Os2B3C (Pmn21)

Os2B3C was built from Ru2B3C (Pmn21; itself made from RuB2 by substitution) by replacing Ru by Os.

We optimised the atoms and lattice with plane-wave PBE in VASP, keeping the symmetry. For comparison we relaxed it with the machine-learned potential PET-OMat-S.

Computing times, on virtual CPUs of a shared server
Method | k-points | One run
PBE (VASP) | 11×4×7 | 3.9 min on 1 CPU
r2SCAN+rVV10 (VASP) | 11×4×7 | 4 min on 2 CPUs
PET-OMat-S | n/a | under 1 s on 1 CPU
One run is the wall time to compute the 12-atom cell from scratch, at fixed geometry with those k-points, plus any analysis of its bands, orbitals and charges, which differs between methods.

A machine-learned potential finds that this structure, once disturbed, distorts and gains at least 76 meV per atom. The density of states is a broadened average over interpolated bands, and can be 20% or more from the value at the Fermi level itself. The formation energy's elemental references include diamond-cubic C.

The crystal is orthorhombic (Pmn21). Its primitive cell in fractional coordinates:
a, b, c = 2.846, 8.336, 4.618 Å; α, β, γ = 90°, 90°, 90°
B 0 0.5582 0.8292
B 0.5 0.4418 0.3292
B 0 0.0706 0.7984
B 0.5 0.9337 0.6857
B 0 0.0663 0.1857
B 0.5 0.9294 0.2984
C 0.5 0.4443 0.6922
C 0 0.5557 0.1922
Os 0 0.3152 0.007
Os 0.5 0.6848 0.507
Os 0 0.8335 0.9875
Os 0.5 0.1665 0.4875

Method | Formation energy (eV/atom) | Volume per atom (Å³) | Density of states within 0.4 eV of E_F (states/eV per atom)
PBE | 0.200 | 9.13 | 0.37
PET-OMat-S | 0.189 | 9.16 | n/a

It has no band gap in PBE, and the states at the Fermi level are mainly Os d.

At 0 K, PET-OMat-S finds it unstable, with imaginary vibration at the zone centre (down to 96i cm⁻¹). In PBE it is unstable against its elements.